Relaxed structures: HfPd2Al

Films of HfPd2Al with (110) faces were cut to different thicknesses. Each has the bulk's composition, and bare surfaces. The in-plane lattice was held at the bulk's, and all atoms relaxed.

HfPd2Al (Fm-3m), relaxed in r2SCAN (VASP):
{"group": "Fm-3m", "cell": {"a": 6.379}, "sites": [["Al", "4b", 0, 0, 0.5], ["Hf", "4a", 0, 0, 0], ["Pd", "8c", 0.25, 0.25, 0.25]]}

The (110) surface of HfPd2Al (Fm-3m), 4.5 Å film, relaxed in r2SCAN (VASP):
8
Lattice="4.5104 0 0 0 6.3787 0 0 0 15.2443" pbc="T T F"
Hf 2.255 3.189 6.528
Al 2.255 0 6.637
Pd 0 1.512 6.589
Pd 0 4.866 6.589
Al 0 3.189 8.607
Hf 0 0 8.716
Pd 2.255 1.677 8.655
Pd 2.255 4.702 8.655

The (110) surface of HfPd2Al (Fm-3m), 4.5 Å film, relaxed in PBEsol (VASP):
8
Lattice="4.4884 0 0 0 6.3475 0 0 0 15.2443" pbc="T T F"
Hf 2.244 3.174 6.51
Al 2.244 0 6.626
Pd 0 1.503 6.61
Pd 0 4.844 6.61
Pd 2.244 1.671 8.634
Al 0 3.174 8.618
Pd 2.244 4.677 8.634
Hf 0 0 8.735

The (110) surface of HfPd2Al (Fm-3m), 6.7 Å film, relaxed in r2SCAN (VASP):
12
Lattice="4.5104 0 0 0 6.3787 0 0 0 17.4885" pbc="T T F"
Hf 2.255 3.189 6.462
Al 2.255 0 6.591
Pd 0 1.581 6.624
Pd 0 4.798 6.624
Hf 0 0 8.744
Pd 2.255 1.723 8.744
Al 0 3.189 8.744
Pd 2.255 4.656 8.744
Al 2.255 0 10.897
Pd 0 1.581 10.864
Pd 0 4.798 10.864
Hf 2.255 3.189 11.027

The (110) surface of HfPd2Al (Fm-3m), 6.7 Å film, relaxed in PBEsol (VASP):
12
Lattice="4.4884 0 0 0 6.3475 0 0 0 17.4885" pbc="T T F"
Hf 2.244 3.174 6.464
Al 2.244 0 6.6
Pd 0 1.572 6.634
Pd 0 4.776 6.634
Hf 0 0 8.744
Pd 2.244 1.72 8.744
Al 0 3.174 8.744
Pd 2.244 4.627 8.744
Al 2.244 0 10.889
Pd 0 1.572 10.855
Pd 0 4.776 10.855
Hf 2.244 3.174 11.024

The (110) surface of HfPd2Al (Fm-3m), 9.0 Å film, relaxed in r2SCAN (VASP):
16
Lattice="4.5104 0 0 0 6.3787 0 0 0 19.7328" pbc="T T F"
Hf 2.255 3.189 6.431
Al 2.255 0 6.57
Pd 0 1.575 6.608
Pd 0 4.804 6.608
Hf 0 0 8.748
Pd 2.255 1.686 8.694
Al 0 3.189 8.701
Pd 2.255 4.693 8.694
Al 2.255 0 11.032
Pd 0 1.503 11.039
Hf 2.255 3.189 10.985
Pd 0 4.875 11.039
Pd 2.255 1.614 13.124
Pd 2.255 4.764 13.124
Al 0 3.189 13.163
Hf 0 0 13.302

The (110) surface of HfPd2Al (Fm-3m), 9.0 Å film, relaxed in PBEsol (VASP):
16
Lattice="4.4884 0 0 0 6.3475 0 0 0 19.7328" pbc="T T F"
Hf 2.244 3.174 6.433
Al 2.244 0 6.577
Pd 0 1.567 6.631
Pd 0 4.781 6.631
Pd 2.244 1.679 8.688
Al 0 3.174 8.721
Pd 2.244 4.669 8.688
Hf 0 0 8.76
Al 2.244 0 11.012
Pd 0 1.495 11.045
Hf 2.244 3.174 10.973
Pd 0 4.853 11.045
Pd 2.244 1.607 13.102
Pd 2.244 4.74 13.102
Al 0 3.174 13.156
Hf 0 0 13.3
